Relaxed structures: CrPd14Te

One point defect at a time was put into CrPd14Te: Cr-on-Pd antisite (site 2 of 5); Cr-on-Pd antisite (site 4 of 5); Pd vacancy (site 5 of 5). The perfect cell has 32 atoms. Its lattice was held, and the atoms relaxed.

CrPd14Te (P4/mmm), spin-polarized, relaxed in PBEsol:
{"group": "P4/mmm", "cell": {"a": 5.531, "c": 7.752}, "sites": [["Cr", "1a", 0, 0, 0], ["Pd", "1b", 0, 0, 0.5], ["Pd", "1d", 0.5, 0.5, 0.5], ["Pd", "2e", 0, 0.5, 0.5], ["Pd", "2f", 0, 0.5, 0], ["Pd", "8r", 0.2469, 0.2469, 0.2488], ["Te", "1c", 0.5, 0.5, 0]]}

A neutral Cr-on-Pd antisite (site 2 of 5) in CrPd14Te (P4/mmm), 32-atom cell, spin-polarized, relaxed in PBEsol:
{"group": "I4/mmm", "cell": {"a": 7.822, "c": 15.504}, "sites": [["Cr", "2b", 0, 0, 0.5], ["Cr", "4d", 0, 0.5, 0.25], ["Pd", "2a", 0, 0, 0], ["Pd", "4c", 0, 0.5, 0], ["Pd", "8f", 0.25, 0.25, 0.25], ["Pd", "8h", 0.2463, 0.2463, 0.5], ["Pd", "16n", 0, 0.2504, 0.3754], ["Pd", "16n", 0, 0.2534, 0.1248], ["Te", "4e", 0, 0, 0.2479]]}

A neutral Cr-on-Pd antisite (site 4 of 5) in CrPd14Te (P4/mmm), 32-atom cell, spin-polarized, relaxed in PBEsol:
{"group": "Fmmm", "cell": {"a": 11.062, "b": 11.062, "c": 15.504}, "sites": [["Cr", "4a", 0, 0, 0], ["Cr", "8g", 0.2435, 0, 0.5], ["Pd", "4b", 0, 0, 0.5], ["Pd", "8c", 0, 0.25, 0.25], ["Pd", "8d", 0.25, 0, 0.25], ["Pd", "8e", 0.25, 0.25, 0], ["Pd", "8f", 0.25, 0.25, 0.25], ["Pd", "8i", 0, 0, 0.2485], ["Pd", "32p", 0.125, 0.1214, 0.1207], ["Pd", "32p", 0.1268, 0.1239, 0.3747], ["Te", "8h", 0, 0.2441, 0.5]]}

A neutral Pd vacancy (site 5 of 5) in CrPd14Te (P4/mmm), 32-atom cell, spin-polarized, relaxed in PBEsol:
31
Lattice="-5.5312 5.5312 0 -5.5312 -5.5312 0 5.5312 0 7.7518" pbc="T T T"
Pd -5.457 -2.835 0.021
Te -2.777 -2.777 0.042
Te -8.279 -2.748 0.019
Cr -5.541 -0.01 0.01
Pd -2.757 0.001 0.018
Cr -0.003 -0.003 0.006
Pd -8.366 0.074 0.021
Pd -5.53 2.774 0.018
Pd -6.904 -1.373 1.895
Pd -4.158 -1.405 1.932
Pd -1.36 -1.36 1.948
Pd -6.936 1.373 1.932
Pd -4.158 1.373 1.928
Pd -1.287 1.355 1.928
Pd -4.176 4.245 1.928
Pd -2.793 -5.506 3.85
Pd -5.506 -2.793 3.85
Pd -2.784 -2.784 3.865
Pd -0.005 -2.759 3.862
Pd -5.554 -0.023 3.851
Pd -2.759 -0.005 3.862
Pd 0.021 0.021 3.872
Pd -2.752 2.779 3.853
Pd -1.368 -4.169 5.824
Pd -4.169 -1.368 5.824
Pd -1.371 -1.371 5.842
Pd 1.362 -1.369 5.828
Pd -4.173 1.359 5.772
Pd -1.369 1.362 5.828
Pd 1.366 1.366 5.832
Pd -1.383 4.149 5.83
